Relaxed structures: LiBaBi

One point defect at a time was put into LiBaBi: Li vacancy; Ba vacancy; Bi vacancy. The perfect cell has 24 atoms. Its lattice was held, and the atoms relaxed.

LiBaBi (P4/nmm), relaxed in r2SCAN (our DFT code):
{"group": "P4/nmm", "origin": 2, "cell": {"a": 5.049, "c": 7.73}, "sites": [["Ba", "2c", 0.25, 0.25, 0.3125], ["Bi", "2c", 0.25, 0.25, 0.7883], ["Li", "2a", 0.25, 0.75, 0]]}

LiBaBi (P4/nmm), relaxed in GAM (VASP):
{"group": "P4/nmm", "origin": 2, "cell": {"a": 5.213, "c": 7.866}, "sites": [["Ba", "2c", 0.25, 0.25, 0.2997], ["Bi", "2c", 0.25, 0.25, 0.784], ["Li", "2a", 0.25, 0.75, 0]]}

LiBaBi (P4/nmm), relaxed in r2SCAN+rVV10 (our DFT code):
{"group": "P4/nmm", "origin": 2, "cell": {"a": 5.02, "c": 7.672}, "sites": [["Ba", "2c", 0.25, 0.25, 0.313], ["Bi", "2c", 0.25, 0.25, 0.7885], ["Li", "2a", 0.25, 0.75, 0]]}

LiBaBi (P4/nmm), relaxed in r2SCANh (our DFT code):
{"group": "P4/nmm", "origin": 2, "cell": {"a": 5.042, "c": 7.72}, "sites": [["Ba", "2c", 0.25, 0.25, 0.3123], ["Bi", "2c", 0.25, 0.25, 0.7885], ["Li", "2a", 0.25, 0.75, 0]]}

A neutral Li vacancy in LiBaBi (P4/nmm), 24-atom cell, relaxed in r2SCAN (our DFT code):
{"group": "I-4m2", "cell": {"a": 10.098, "c": 15.46}, "sites": [["Ba", "8i", 0, 0.2403, 0.8537], ["Ba", "8i", 0, 0.2506, 0.3403], ["Bi", "8i", 0, 0.2494, 0.6084], ["Bi", "8i", 0, 0.2574, 0.104], ["Li", "2b", 0, 0, 0.5], ["Li", "4f", 0, 0.5, 0.0004], ["Li", "8g", 0.2439, 0.2439, 0.5]]}

A neutral Li vacancy in LiBaBi (P4/nmm), 24-atom cell, relaxed in PBEsol (our DFT code):
{"group": "I-4m2", "cell": {"a": 9.956, "c": 15.245}, "sites": [["Ba", "8i", 0, 0.2406, 0.8532], ["Ba", "8i", 0, 0.2508, 0.3402], ["Bi", "8i", 0, 0.2495, 0.6087], ["Bi", "8i", 0, 0.2562, 0.1032], ["Li", "2b", 0, 0, 0.5], ["Li", "4f", 0, 0.5, 0.5002], ["Li", "8g", 0.2441, 0.2441, 0.5]]}

A neutral Li vacancy in LiBaBi (P4/nmm), 24-atom cell, relaxed in GAM (VASP):
{"group": "I-4m2", "cell": {"a": 10.427, "c": 15.732}, "sites": [["Ba", "8i", 0, 0.2399, 0.8592], ["Ba", "8i", 0, 0.2523, 0.3468], ["Bi", "8i", 0, 0.2507, 0.6106], ["Bi", "8i", 0, 0.2549, 0.1061], ["Li", "2b", 0, 0, 0.5], ["Li", "4f", 0, 0.5, 0.0006], ["Li", "8g", 0.2426, 0.2426, 0.5]]}

A neutral Li vacancy in LiBaBi (P4/nmm), 24-atom cell, relaxed in r2SCAN+rVV10 (our DFT code):
{"group": "I-4m2", "cell": {"a": 10.04, "c": 15.343}, "sites": [["Ba", "8i", 0, 0.2404, 0.3531], ["Ba", "8i", 0, 0.2506, 0.8402], ["Bi", "8i", 0, 0.2495, 0.1085], ["Bi", "8i", 0, 0.2569, 0.6038], ["Li", "2a", 0, 0, 0], ["Li", "4f", 0, 0.5, 0.5001], ["Li", "8g", 0.2443, 0.2443, 0]]}

A neutral Li vacancy in LiBaBi (P4/nmm), 24-atom cell, relaxed in HSE06 (our DFT code):
{"group": "I-4m2", "cell": {"a": 10.062, "c": 15.432}, "sites": [["Ba", "8i", 0, 0.2404, 0.8541], ["Ba", "8i", 0, 0.2509, 0.3411], ["Bi", "8i", 0, 0.2496, 0.6075], ["Bi", "8i", 0, 0.257, 0.1035], ["Li", "2b", 0, 0, 0.5], ["Li", "4f", 0, 0.5, 0.0005], ["Li", "8g", 0.2443, 0.2443, 0.5]]}

A neutral Ba vacancy in LiBaBi (P4/nmm), 24-atom cell, relaxed in r2SCAN (our DFT code):
{"group": "I4mm", "cell": {"a": 10.098, "c": 15.46}, "sites": [["Ba", "2a", 0, 0, 0.653], ["Ba", "4b", 0, 0.5, 0.1515], ["Ba", "8c", 0.2469, 0.2469, 0.3406], ["Bi", "2a", 0, 0, 0.401], ["Bi", "2a", 0, 0, 0.8857], ["Bi", "4b", 0, 0.5, 0.3946], ["Bi", "8c", 0.2461, 0.2461, 0.6017], ["Li", "8d", 0, 0.2199, 0.0117], ["Li", "8d", 0, 0.2493, 0.499]]}

A neutral Ba vacancy in LiBaBi (P4/nmm), 24-atom cell, relaxed in PBEsol (our DFT code):
{"group": "I4mm", "cell": {"a": 9.956, "c": 15.245}, "sites": [["Ba", "2a", 0, 0, 0.6528], ["Ba", "4b", 0, 0.5, 0.1526], ["Ba", "8c", 0.2466, 0.2466, 0.3407], ["Bi", "2a", 0, 0, 0.4007], ["Bi", "2a", 0, 0, 0.8847], ["Bi", "4b", 0, 0.5, 0.3964], ["Bi", "8c", 0.2462, 0.2462, 0.602], ["Li", "8d", 0, 0.2229, 0.0101], ["Li", "8d", 0, 0.2495, 0.4992]]}

A neutral Ba vacancy in LiBaBi (P4/nmm), 24-atom cell, relaxed in GAM (VASP):
{"group": "I4mm", "cell": {"a": 10.427, "c": 15.732}, "sites": [["Ba", "2a", 0, 0, 0.6486], ["Ba", "4b", 0, 0.5, 0.1467], ["Ba", "8c", 0.2478, 0.2478, 0.347], ["Bi", "2a", 0, 0, 0.3949], ["Bi", "2a", 0, 0, 0.8836], ["Bi", "4b", 0, 0.5, 0.3957], ["Bi", "8c", 0.2477, 0.2477, 0.6036], ["Li", "8d", 0, 0.2266, 0.0078], ["Li", "8d", 0, 0.2461, 0.4996]]}

A neutral Ba vacancy in LiBaBi (P4/nmm), 24-atom cell, relaxed in r2SCAN+rVV10 (our DFT code):
{"group": "I4mm", "cell": {"a": 10.04, "c": 15.343}, "sites": [["Ba", "2a", 0, 0, 0.6531], ["Ba", "4b", 0, 0.5, 0.1522], ["Ba", "8c", 0.2467, 0.2467, 0.3402], ["Bi", "2a", 0, 0, 0.4003], ["Bi", "2a", 0, 0, 0.8854], ["Bi", "4b", 0, 0.5, 0.3951], ["Bi", "8c", 0.2463, 0.2463, 0.6018], ["Li", "8d", 0, 0.2202, 0.0117], ["Li", "8d", 0, 0.2497, 0.4989]]}

A neutral Ba vacancy in LiBaBi (P4/nmm), 24-atom cell, relaxed in HSE06 (our DFT code):
{"group": "I4mm", "cell": {"a": 10.062, "c": 15.432}, "sites": [["Ba", "2a", 0, 0, 0.6527], ["Ba", "4b", 0, 0.5, 0.1513], ["Ba", "8c", 0.2474, 0.2474, 0.3413], ["Bi", "2a", 0, 0, 0.4029], ["Bi", "2a", 0, 0, 0.8856], ["Bi", "4b", 0, 0.5, 0.3954], ["Bi", "8c", 0.2463, 0.2463, 0.6013], ["Li", "8d", 0, 0.221, 0.0104], ["Li", "8d", 0, 0.2498, 0.4993]]}

A neutral Bi vacancy in LiBaBi (P4/nmm), 24-atom cell, spin-polarized, relaxed in r2SCAN (our DFT code):
{"group": "I4mm", "cell": {"a": 10.098, "c": 15.46}, "sites": [["Ba", "2a", 0, 0, 0.1513], ["Ba", "2a", 0, 0, 0.6606], ["Ba", "4b", 0, 0.5, 0.1598], ["Ba", "8c", 0.2454, 0.2454, 0.8417], ["Bi", "2a", 0, 0, 0.8958], ["Bi", "4b", 0, 0.5, 0.3937], ["Bi", "8c", 0.2486, 0.2486, 0.6033], ["Li", "8d", 0, 0.2537, 0.0002], ["Li", "8d", 0, 0.2563, 0.5025]]}

A neutral Bi vacancy in LiBaBi (P4/nmm), 24-atom cell, spin-polarized, relaxed in PBEsol (our DFT code):
{"group": "I4mm", "cell": {"a": 9.956, "c": 15.245}, "sites": [["Ba", "2a", 0, 0, 0.1533], ["Ba", "2a", 0, 0, 0.663], ["Ba", "4b", 0, 0.5, 0.1587], ["Ba", "8c", 0.2447, 0.2447, 0.8413], ["Bi", "2a", 0, 0, 0.8975], ["Bi", "4b", 0, 0.5, 0.3935], ["Bi", "8c", 0.2486, 0.2486, 0.6036], ["Li", "8d", 0, 0.2523, 0.5012], ["Li", "8d", 0, 0.2537, 0.0008]]}

A neutral Bi vacancy in LiBaBi (P4/nmm), 24-atom cell, spin-polarized, relaxed in GAM (VASP) (doubtful):
{"group": "I4mm", "cell": {"a": 10.427, "c": 15.732}, "sites": [["Ba", "2a", 0, 0, 0.1592], ["Ba", "2a", 0, 0, 0.6611], ["Ba", "4b", 0, 0.5, 0.1506], ["Ba", "8c", 0.2483, 0.2483, 0.8453], ["Bi", "2a", 0, 0, 0.8947], ["Bi", "4b", 0, 0.5, 0.3927], ["Bi", "8c", 0.2492, 0.2492, 0.6067], ["Li", "8d", 0, 0.2387, 0.4979], ["Li", "8d", 0, 0.2484, 0.0011]]}

A neutral Bi vacancy in LiBaBi (P4/nmm), 24-atom cell, spin-polarized, relaxed in r2SCAN+rVV10 (our DFT code):
{"group": "I4mm", "cell": {"a": 10.04, "c": 15.343}, "sites": [["Ba", "2a", 0, 0, 0.1532], ["Ba", "2a", 0, 0, 0.6617], ["Ba", "4b", 0, 0.5, 0.1595], ["Ba", "8c", 0.2454, 0.2454, 0.8413], ["Bi", "2a", 0, 0, 0.8964], ["Bi", "4b", 0, 0.5, 0.3937], ["Bi", "8c", 0.2486, 0.2486, 0.6034], ["Li", "8d", 0, 0.2532, 0.0004], ["Li", "8d", 0, 0.2545, 0.5019]]}

A neutral Bi vacancy in LiBaBi (P4/nmm), 24-atom cell, spin-polarized, relaxed in r2SCANh (our DFT code):
{"group": "I4mm", "cell": {"a": 10.085, "c": 15.44}, "sites": [["Ba", "2a", 0, 0, 0.1523], ["Ba", "2a", 0, 0, 0.6609], ["Ba", "4b", 0, 0.5, 0.1599], ["Ba", "8c", 0.2453, 0.2453, 0.8414], ["Bi", "2a", 0, 0, 0.896], ["Bi", "4b", 0, 0.5, 0.3937], ["Bi", "8c", 0.2484, 0.2484, 0.6031], ["Li", "8d", 0, 0.2536, 0.0003], ["Li", "8d", 0, 0.2564, 0.5025]]}
